Relaxed structures: BaTe3

In BaTe3, every Ba atom was replaced by Be or Mg. Each began in the structure of BaTe3, and the atoms and the lattice relaxed within its symmetry.

BeTe3 (P-421m), unstable to distortion according to a learned potential, relaxed in PBEsol:
{"group": "P-42_1m", "cell": {"a": 7.164, "c": 4.526}, "sites": [["Be", "2a", 0, 0, 0], ["Te", "2c", 0, 0.5, 0.6603], ["Te", "4e", 0.21, 0.71, 0.0829]]}
